Relaxed structures: In2Te

In In2Te, every Te atom was replaced by S or Se. Each began in the structure of In2Te, and the atoms and the lattice relaxed within its symmetry.

In2Te (C2/m), relaxed in HSEsol:
{"group": "C2/m", "cell": {"a": 13.112, "b": 4.369, "c": 6.585, "beta": 108.75}, "sites": [["In", "4i", 0.0479, 0, 0.2492], ["In", "4i", 0.2343, 0.5, 0.2863], ["Te", "4i", 0.1174, 0.5, 0.7973]]}

In2Te (C2/m), relaxed in HSE06:
{"group": "C2/m", "cell": {"a": 13.465, "b": 4.429, "c": 6.711, "beta": 108.51}, "sites": [["In", "4i", 0.0438, 0, 0.2509], ["In", "4i", 0.2332, 0.5, 0.2822], ["Te", "4i", 0.1184, 0.5, 0.7974]]}

In2S (C2/m), relaxed in HSEsol:
{"group": "C2/m", "cell": {"a": 13.031, "b": 3.837, "c": 6.12, "beta": 103.1}, "sites": [["In", "4i", 0.006, 0.5, 0.2473], ["In", "4i", 0.2081, 0, 0.7729], ["S", "4i", 0.1485, 0, 0.3267]]}

In2S (C2/m), relaxed in HSE06:
{"group": "C2/m", "cell": {"a": 13.345, "b": 3.902, "c": 6.227, "beta": 102.83}, "sites": [["In", "4i", 0.0093, 0.5, 0.2487], ["In", "4i", 0.207, 0, 0.7694], ["S", "4i", 0.1476, 0, 0.3253]]}

In2Se (C2/m), unstable to distortion according to a learned potential, relaxed in HSEsol (doubtful: this method may have relaxed the cell to another structure than the given one):
{"group": "C2/m", "cell": {"a": 13.069, "b": 4.041, "c": 6.266, "beta": 102.87}, "sites": [["In", "4i", 0.0023, 0.5, 0.7563], ["In", "4i", 0.2082, 0, 0.7812], ["Se", "4i", 0.1446, 0, 0.3234]]}

In2Se (C2/m), unstable to distortion according to a learned potential, relaxed in HSE06 (doubtful: this method may have relaxed the cell to another structure than the given one):
{"group": "C2/m", "cell": {"a": 13.392, "b": 4.108, "c": 6.387, "beta": 102.5}, "sites": [["In", "4i", 0.0008, 0.5, 0.245], ["In", "4i", 0.2076, 0, 0.7763], ["Se", "4i", 0.1441, 0, 0.3219]]}

In2Se (C2/m), held on the lattice of In2Te, relaxed in HSEsol:
{"group": "C2/m", "cell": {"a": 13.112, "b": 4.369, "c": 6.584, "beta": 108.75}, "sites": [["In", "4i", 0.0106, 0, 0.2446], ["In", "4i", 0.2163, 0.5, 0.2591], ["Se", "4i", 0.1309, 0.5, 0.8008]]}

In2Se (C2/m), held on the lattice of In2Te, relaxed in HSE06:
{"group": "C2/m", "cell": {"a": 13.458, "b": 4.43, "c": 6.719, "beta": 108.61}, "sites": [["In", "4i", 0.0069, 0, 0.2392], ["In", "4i", 0.2156, 0.5, 0.2541], ["Se", "4i", 0.1303, 0.5, 0.8005]]}
